Relaxed structures: MoReS2Te2

Films of MoReS2Te2 with (110) faces were cut to different thicknesses. Each has the bulk's composition, and bare surfaces. Indices refer to the conventional cell of the ordered crystal (Imm2). On the cubic axes of the simpler crystal in which Mo and Re aren't told apart, (110) is of the type {100}. The in-plane lattice was held at the bulk's, and all atoms relaxed.

The (110) surface of MoReS2Te2 (Imm2), 5.0 Å film, relaxed in r2SCAN (VASP):
12
Lattice="7.2385 -0.0071 0 -0.0966 7.2378 0 0 0 15.6711" pbc="T T F"
Te 7.108 2.092 5.885
Te 7.104 4.9 5.951
S 3.423 1.634 6.503
S 3.404 5.328 6.523
Re 2.065 3.478 6.88
Mo 4.807 3.49 6.879
Mo 3.446 2.112 8.792
Re 3.424 4.854 8.792
S 1.591 3.493 9.148
S 5.285 3.519 9.168
Te 1.968 7.036 9.72
Te 4.776 7.067 9.786

The (110) surface of MoReS2Te2 (Imm2), 10.0 Å film, relaxed in r2SCAN (VASP):
24
Lattice="7.2385 -0.0071 0 -0.0966 7.2378 0 0 0 20.6877" pbc="T T F"
Te 7.133 2.326 5.686
S 3.448 1.64 6.434
Te 7.147 5.118 6.482
S 3.424 5.282 6.551
Re 2.059 3.453 6.94
Mo 4.84 3.47 6.965
Mo 3.436 2.032 8.808
Re 3.402 4.845 8.869
Te 1.592 6.974 9.026
Te 5.109 7.036 9.073
S 1.559 3.408 9.162
S 5.272 3.44 9.218
S 7.023 1.604 11.525
S 6.94 5.129 11.469
Te 3.342 5.247 11.615
Te 3.458 1.527 11.662
Re 5.512 6.981 11.818
Mo 1.087 6.989 11.88
Re 6.984 1.104 13.748
Mo 6.904 5.56 13.723
S 5.076 6.953 14.136
Te 5.285 3.233 14.205
S 1.479 6.982 14.254
Te 0.839 3.289 15.001

The (110) surface of MoReS2Te2 (Imm2), 15.0 Å film, relaxed in r2SCAN (VASP):
36
Lattice="7.2385 -0.0071 0 -0.0966 7.2378 0 0 0 25.7042" pbc="T T F"
Te 7.124 2.32 5.609
S 3.44 1.643 6.351
Te 7.137 5.123 6.389
S 3.417 5.286 6.492
Re 2.052 3.455 6.858
Mo 4.833 3.472 6.882
Mo 3.423 2.021 8.721
Re 3.393 4.831 8.806
Te 1.572 6.958 9.004
S 1.547 3.393 9.081
S 5.263 3.426 9.137
Te 5.103 7.016 9.083
Te 3.413 1.5 11.546
S 6.89 5.12 11.527
S 6.972 1.603 11.553
Te 3.314 5.22 11.554
Mo 1.033 6.99 11.871
Re 5.49 6.979 11.861
Re 6.939 1.11 13.843
Mo 6.873 5.567 13.833
Te 1.432 3.315 14.15
Te 5.153 3.262 14.158
S 4.998 6.939 14.151
S 1.48 6.978 14.177
S 3.25 1.388 16.567
Te 6.897 1.497 16.621
S 3.237 5.104 16.623
Te 6.911 5.028 16.7
Re 1.823 3.241 16.898
Mo 4.633 3.246 16.983
Mo 3.199 1.818 18.822
Re 3.182 4.599 18.846
S 1.367 3.211 19.212
Te 1.48 6.731 19.315
S 5.011 3.233 19.354
Te 4.283 6.779 20.095
